Cs2ZnGeCl6 (Fm-3m)

This crystal was derived from K2BeGeCl6 (R3) by replacing Be by Zn, then replacing K by Cs.

Our DFT code relaxed the cell in r2SCAN, with our DFT code's soft PAW datasets, plane waves to 500 eV, Gaussian smearing of 0.02 eV. A copy was also relaxed with the hybrid HSE06 (VASP) and PBEsol (our DFT code).

Computing times, on virtual CPUs of a shared AMD EPYC server
Method | k-points | One run
r2SCAN (our DFT code) | 5×5×5 | 36 s on 1 CPU
PBEsol (our DFT code) | 5×5×5 | 24 s on 1 CPU
r2SCAN+SOC (our DFT code) | 5×5×5 | 46 s on 2 CPUs
HISS (our DFT code) | 3×3×3 | 78 s on 1 CPU
HSE06 (VASP) | 3×3×3 | not given
One run is the wall time to compute the 10-atom cell from scratch, at fixed geometry with those k-points, plus any analysis of its bands, orbitals and charges, which differs between methods. Semilocal runs correct the energies, forces and stresses of HISS (our DFT code) and HSE06 (VASP) for a coarse k-mesh, and a single run's time leaves them out.

An atom moved by 0.9 Å as the cell relaxed, so its bonds may not be those that it was built with. A machine-learned potential finds that this structure, once disturbed, distorts and gains at least 50 meV per atom. The HSE06 k-mesh is coarse, which can put its gap about 0.05 eV off. A review of the runs doubts the band gap, volume per atom and formation energy from r2SCAN (our DFT code), r2SCAN+SOC (our DFT code) and HISS (our DFT code), as the cell's symmetry or starting geometry may have kept it from a lower structure.

The crystal is cubic (Fm-3m). Its primitive cell in JSON:
{"lattice_angstrom": [[5.9431, 3.6394, 2.1012], [5.9431, -3.6394, 2.1012], [5.9431, 0.0, -4.2024]], "species": ["Zn", "Cl", "Cl", "Cl", "Cl", "Cl", "Cl", "Cs", "Cs", "Ge"], "fractional": [[0.7051, 0.7051, 0.7051], [0.4636, 0.9466, 0.4636], [0.9466, 0.4636, 0.4636], [0.4636, 0.4636, 0.9466], [0.4636, 0.9466, 0.9466], [0.9466, 0.9466, 0.4636], [0.9466, 0.4636, 0.9466], [0.9551, 0.9551, 0.9551], [0.4551, 0.4551, 0.4551], [0.2051, 0.2051, 0.2051]]}

Property | r2SCAN | HSE06 | PBEsol
Band gap (eV) | 2.17 | 2.78 | 1.67
Formation energy (eV/atom) | −1.621 | −1.461 | −1.467
Volume per atom (Å³) | 27.27 | 27.68 | 26.36
Bulk modulus (GPa) | n/a | n/a | 36

In r2SCAN the gap is indirect; the valence edge is mainly Cl p and Ge s; the conduction edge is mainly Ge p and Zn s.

At 0 K, r2SCAN finds it unstable, with imaginary vibration at the zone centre (down to 56i cm⁻¹), though PBEsol finds no imaginary vibration at the zone centre.